Relaxed structures: ScBiO2Te

Biaxial strain was applied to ScBiO2Te in the (110) plane. Positive strain is tensile. Indices refer to the conventional cell of the ordered crystal (I4mm). The atoms and the rest of the lattice relaxed, so that the only stress is the imposed one.

ScBiO2Te (I4mm), -1% biaxial strain in the (110) plane, relaxed in PBEsol (VASP):
{"group": "Fmm2", "cell": {"a": 5.341, "b": 5.425, "c": 12.132}, "sites": [["Bi", "4a", 0, 0, 0.3477], ["O", "8b", 0.25, 0.25, 0.2395], ["Sc", "4a", 0, 0, 0.6645], ["Te", "4a", 0, 0, 0.0089]]}

ScBiO2Te (I4mm), -2% biaxial strain in the (110) plane, relaxed in PBEsol (VASP):
{"group": "Fmm2", "cell": {"a": 5.287, "b": 5.457, "c": 12.009}, "sites": [["Bi", "4a", 0, 0, 0.3482], ["O", "8b", 0.25, 0.25, 0.2394], ["Sc", "4a", 0, 0, 0.6636], ["Te", "4a", 0, 0, 0.0093]]}

ScBiO2Te (I4mm), -3% biaxial strain in the (110) plane, relaxed in PBEsol (VASP):
{"group": "Fmm2", "cell": {"a": 5.233, "b": 5.49, "c": 11.886}, "sites": [["Bi", "4a", 0, 0, 0.3487], ["O", "8b", 0.25, 0.25, 0.2394], ["Sc", "4a", 0, 0, 0.6628], ["Te", "4a", 0, 0, 0.0097]]}

ScBiO2Te (I4mm), -3% biaxial strain in the (110) plane, other dimensions held, relaxed in PBEsol (VASP):
{"group": "Fmm2", "cell": {"a": 5.233, "b": 5.395, "c": 11.886}, "sites": [["Bi", "4a", 0, 0, 0.3492], ["O", "8b", 0.25, 0.25, 0.2395], ["Sc", "4a", 0, 0, 0.6613], ["Te", "4a", 0, 0, 0.0105]]}
